Relaxed structures: Li2CdZnP2

One point defect at a time was put into Li2CdZnP2: P vacancy (next to 3 Cd, 4 Li and 1 Zn); P vacancy (next to 1 Cd, 4 Li and 3 Zn); Zn vacancy. The perfect cell has 24 atoms. Its lattice was held, and the atoms relaxed.

A neutral P vacancy (next to 3 Cd, 4 Li and 1 Zn) in Li2CdZnP2 (R3m), 24-atom cell, relaxed in PBE (GPAW):
{"group": "R3m", "cell": {"a": 8.402, "c": 20.633}, "sites": [["Cd", "3a", 0, 0, 0.1256], ["Cd", "9b", 0.0326, 0.5163, 0.1264], ["Li", "3a", 0, 0, 0.3668], ["Li", "3a", 0, 0, 0.8715], ["Li", "9b", 0.0011, 0.5005, 0.8761], ["Li", "9b", 0.1676, 0.3353, 0.709], ["P", "3a", 0, 0, 0.9955], ["P", "9b", 0.0039, 0.5019, 0.503], ["P", "9b", 0.1677, 0.3355, 0.3294], ["Zn", "3a", 0, 0, 0.6354], ["Zn", "9b", 0.0049, 0.5024, 0.6227]]}

A neutral P vacancy (next to 1 Cd, 4 Li and 3 Zn) in Li2CdZnP2 (R3m), 24-atom cell, relaxed in PBE (GPAW):
{"group": "R3m", "cell": {"a": 8.402, "c": 20.633}, "sites": [["Cd", "3a", 0, 0, 0.6201], ["Cd", "9b", 0.1702, 0.3404, 0.959], ["Li", "3a", 0, 0, 0.3934], ["Li", "3a", 0, 0, 0.8792], ["Li", "9b", 0.1678, 0.3356, 0.7077], ["Li", "9b", 0.1812, 0.3624, 0.2], ["P", "3a", 0, 0, 0.0046], ["P", "9b", 0.167, 0.3339, 0.8306], ["P", "9b", 0.1671, 0.3341, 0.34], ["Zn", "3a", 0, 0, 0.1238], ["Zn", "9b", 0.1807, 0.3615, 0.4569]]}

A neutral Zn vacancy in Li2CdZnP2 (R3m), 24-atom cell, relaxed in PBE (GPAW):
{"group": "R3m", "cell": {"a": 8.402, "c": 20.633}, "sites": [["Cd", "3a", 0, 0, 0.1237], ["Cd", "9b", 0.003, 0.5015, 0.1244], ["Li", "3a", 0, 0, 0.3761], ["Li", "3a", 0, 0, 0.8768], ["Li", "9b", 0.0217, 0.5108, 0.364], ["Li", "9b", 0.1726, 0.3451, 0.2131], ["P", "3a", 0, 0, 0.5042], ["P", "3a", 0, 0, 0.9971], ["P", "9b", 0.0151, 0.5076, 0.9984], ["P", "9b", 0.1671, 0.3342, 0.8391], ["Zn", "9b", 0.1713, 0.3427, 0.9603]]}
